Monoclinic MgCdAs2O7 from first principles

This crystal was modelled from MgZnAs2O7 (C2; itself made from Mg2As2O7 by substitution) by rearranging the Mg and Zn atoms into a pattern of space group C2, then replacing Zn by Cd.

How was it computed?
VASP relaxed the cell in PBEsol, with PBE PAW potentials (O, Mg, As, Cd), a 520 eV cutoff, Gaussian smearing of 0.02 eV. That geometry also served for the hybrid HSE06@PBE (GPAW). A copy was also relaxed with the machine-learned potential MACE-MPA-0.

Computing times, on virtual CPUs of a shared server
Method | k-points | One run
PBEsol (VASP) | 4×4×4 | not given
HSE06@PBE (GPAW) | 2×2×2 | 3.2 min on 6 CPUs
MACE-MPA-0 | n/a | under 1 s on 1 CPU
One run is the wall time to compute the 22-atom cell from scratch, at fixed geometry with those k-points, plus any analysis of its bands, orbitals and charges, which differs between methods.

What does the calculation predict?
Property | Method and value
Band gap (eV) | PBEsol gives 2.23, HSE06@PBE gives 4.06
Formation energy (eV/atom) | PBEsol gives −1.591, MACE-MPA-0 gives −1.683
Volume per atom (Å³) | PBEsol gives 12.87, MACE-MPA-0 gives 13.50
Harmonic-mean electron mass (m_e) | PBEsol gives 0.333

In PBEsol the gap is indirect; the valence edge is mainly O p; the conduction edge is mainly O s, As s and O p.

What is known of its stability?
At 0 K, MACE-MPA-0 finds it unstable, with imaginary vibration at the zone centre (down to 64i cm⁻¹).

Where are the atoms?
The crystal is monoclinic, C2 (No. 5), with a = 10.586 Å, b = 8.877 Å, c = 6.708 Å, β = 116.1°. Its sites are O 4c (0.1137, 0.087, 0.871), 4c (0.1105, 0.588, 0.387), 4c (0.1001, 0.414, 0.860), 4c (0.1122, 0.905, 0.377), 4c (0.2067, 0.262, 0.230), 4c (0.1462, 0.259, 0.565), 4c (0.1328, 0.739, 0.006); Mg 2b (0, 0.440, 1/2), 2a (0, 0.557, 0); Cd 2a (0, 0.943, 0), 2b (0, 0.056, 1/2); As 4c (0.3016, 0.754, 0.041), 4c (0.2924, 0.247, 0.519).